Relaxed structures: ZnSnO3

The amount of Cu in ZnSnO3 was varied, by putting it in place of one Zn atom in cells of 40 and 20 atoms. In each cell the atoms and the lattice relaxed.

Cu substituting for Zn in ZnSnO3 (R-3), 12.5% Cu, spin-polarized, relaxed in PBE (VASP):
{"group": "R3", "cell": {"a": 10.753, "c": 14.277}, "sites": [["Cu", "3a", 0, 0, 0.6401], ["O", "9b", 0.0031, 0.3507, 0.2478], ["O", "9b", 0.0044, 0.8511, 0.2483], ["O", "9b", 0.0138, 0.8303, 0.5815], ["O", "9b", 0.0174, 0.1803, 0.0852], ["O", "9b", 0.0176, 0.6805, 0.0849], ["O", "9b", 0.153, 0.0041, 0.7513], ["O", "9b", 0.1625, 0.482, 0.0846], ["O", "9b", 0.1703, 0.6839, 0.5811], ["Sn", "3a", 0, 0, 0.1501], ["Sn", "3a", 0, 0, 0.8503], ["Sn", "9b", 0.0006, 0.5006, 0.1497], ["Sn", "9b", 0.1667, 0.3338, 0.1836], ["Zn", "3a", 0, 0, 0.3664], ["Zn", "9b", 0.1667, 0.3335, 0.6985], ["Zn", "9b", 0.1668, 0.8329, 0.9678]]}

Cu substituting for Zn in ZnSnO3 (R-3), 25% Cu, spin-polarized, relaxed in PBE (VASP):
20
Lattice="-5.3752 0 0 -2.6876 -4.655 0 -2.6876 -1.5517 9.5086" pbc="T T T"
Zn -2.688 -1.552 0.447
O -6.218 -4.494 1.224
O -3.749 -3.138 1.224
O -6.158 -1.678 1.224
Sn -8.063 -4.655 2.14
Sn -5.375 -3.103 2.618
O -4.312 -4.62 3.552
O -7.221 -3.266 3.552
O -4.593 -1.424 3.552
Zn -2.688 -1.552 4.326
Cu -8.063 -4.655 5.139
O -6.174 -4.789 5.969
O -3.516 -2.952 5.969
O -6.435 -1.569 5.969
Sn -5.375 -3.103 6.876
Sn -2.688 -1.552 7.378
O -4.6 -4.524 8.301
O -6.993 -3.065 8.301
O -4.533 -1.721 8.301
Zn -8.063 -4.655 9.023
